Relaxed structures: LaNiAl

In LaNiAl, every Ni atom was replaced by Ru, Pd, Pt or Au. Each began in the structure of LaNiAl, and the atoms and the lattice relaxed within its symmetry.

LaNiAl (C2/m), relaxed in HSEsol:
{"group": "C2/m", "cell": {"a": 11.26, "b": 4.322, "c": 5.081, "beta": 101.05}, "sites": [["Al", "4i", 0.0962, 0.5, 0.8295], ["La", "4i", 0.1224, 0, 0.3237], ["Ni", "4i", 0.2014, 0, 0.8739]]}

LaRuAl (C2/m), relaxed in PBEsol (doubtful: two programs disagree under PBEsol):
{"group": "C2/m", "cell": {"a": 11.078, "b": 4.677, "c": 5.111, "beta": 105.07}, "sites": [["Al", "4i", 0.0963, 0.5, 0.8514], ["La", "4i", 0.1253, 0, 0.3299], ["Ru", "4i", 0.1833, 0, 0.8374]]}

LaRuAl (C2/m), relaxed in HSE06:
{"group": "C2/m", "cell": {"a": 11.244, "b": 4.726, "c": 5.158, "beta": 105.26}, "sites": [["Al", "4i", 0.1046, 0.5, 0.8628], ["La", "4i", 0.1234, 0, 0.3352], ["Ru", "4i", 0.1801, 0, 0.8316]]}

LaPdAl (C2/m), relaxed in PBEsol:
{"group": "C2/m", "cell": {"a": 11.452, "b": 4.44, "c": 5.364, "beta": 99.42}, "sites": [["Al", "4i", 0.0928, 0.5, 0.8283], ["La", "4i", 0.118, 0, 0.3172], ["Pd", "4i", 0.2035, 0, 0.8487]]}

LaPdAl (C2/m), relaxed in HSE06:
{"group": "C2/m", "cell": {"a": 11.622, "b": 4.493, "c": 5.415, "beta": 99.57}, "sites": [["Al", "4i", 0.0949, 0.5, 0.8298], ["La", "4i", 0.1173, 0, 0.3149], ["Pd", "4i", 0.2012, 0, 0.8505]]}

LaPtAl (C2/m), relaxed in PBEsol:
{"group": "C2/m", "cell": {"a": 11.346, "b": 4.424, "c": 5.465, "beta": 99.01}, "sites": [["Al", "4i", 0.0941, 0.5, 0.8352], ["La", "4i", 0.1205, 0, 0.3186], ["Pt", "4i", 0.2014, 0, 0.843]]}

LaPtAl (C2/m), relaxed in HSE06:
{"group": "C2/m", "cell": {"a": 11.512, "b": 4.461, "c": 5.514, "beta": 99.46}, "sites": [["Al", "4i", 0.097, 0.5, 0.8369], ["La", "4i", 0.1199, 0, 0.3168], ["Pt", "4i", 0.1998, 0, 0.8455]]}

LaAuAl (C2/m), relaxed in PBEsol:
{"group": "C2/m", "cell": {"a": 10.808, "b": 4.583, "c": 5.952, "beta": 98.37}, "sites": [["Al", "4i", 0.095, 0.5, 0.8762], ["Au", "4i", 0.1959, 0, 0.8088], ["La", "4i", 0.1216, 0, 0.3051]]}

LaAuAl (C2/m), relaxed in HSEsol:
{"group": "C2/m", "cell": {"a": 10.754, "b": 4.591, "c": 6.042, "beta": 98.58}, "sites": [["Al", "4i", 0.0969, 0.5, 0.8846], ["Au", "4i", 0.1932, 0, 0.8076], ["La", "4i", 0.1226, 0, 0.3051]]}

LaAuAl (C2/m), relaxed in HSE06:
{"group": "C2/m", "cell": {"a": 10.767, "b": 4.634, "c": 6.174, "beta": 98.76}, "sites": [["Al", "4i", 0.0985, 0.5, 0.8917], ["Au", "4i", 0.1904, 0, 0.8028], ["La", "4i", 0.1232, 0, 0.3029]]}

LaPtAl (C2/m), held on the lattice of LaNiAl, relaxed in r2SCAN:
{"group": "C2/m", "cell": {"a": 11.4, "b": 4.348, "c": 5.152, "beta": 101.19}, "sites": [["Al", "4i", 0.0904, 0.5, 0.8166], ["La", "4i", 0.115, 0, 0.3137], ["Pt", "4i", 0.2025, 0, 0.8435]]}

LaPtAl (C2/m), held on the lattice of LaNiAl, relaxed in PBEsol:
{"group": "C2/m", "cell": {"a": 11.263, "b": 4.3, "c": 5.093, "beta": 101.3}, "sites": [["Al", "4i", 0.09, 0.5, 0.8017], ["La", "4i", 0.1129, 0, 0.3057], ["Pt", "4i", 0.2067, 0, 0.8382]]}

LaPtAl (C2/m), held on the lattice of LaNiAl, relaxed in HSE06:
{"group": "C2/m", "cell": {"a": 11.376, "b": 4.351, "c": 5.148, "beta": 100.64}, "sites": [["Al", "4i", 0.0906, 0.5, 0.816], ["La", "4i", 0.1154, 0, 0.3136], ["Pt", "4i", 0.203, 0, 0.8445]]}
